Relaxed structures: In2AsSb

In In2AsSb, a fraction x of the As atoms was replaced by P. Every composition used one cell of 16 atoms with 4 of these sites, and the atoms and the lattice relaxed.

In4AsPSb2 (Pm), relaxed in PBEsol (VASP):
{"group": "Pm", "cell": {"a": 7.269, "b": 4.408, "c": 7.639, "beta": 90.01}, "sites": [["As", "1b", 0.1249, 0.5, 0.3343], ["In", "1a", 0.0185, 0, 0.1597], ["In", "1a", 0.4745, 0, 0.833], ["In", "1b", 0.0173, 0.5, 0.6736], ["In", "1b", 0.4879, 0.5, 0.3337], ["P", "1a", 0.1228, 0, 0.8325], ["Sb", "1a", 0.6302, 0, 0.1634], ["Sb", "1b", 0.628, 0.5, 0.6698]]}
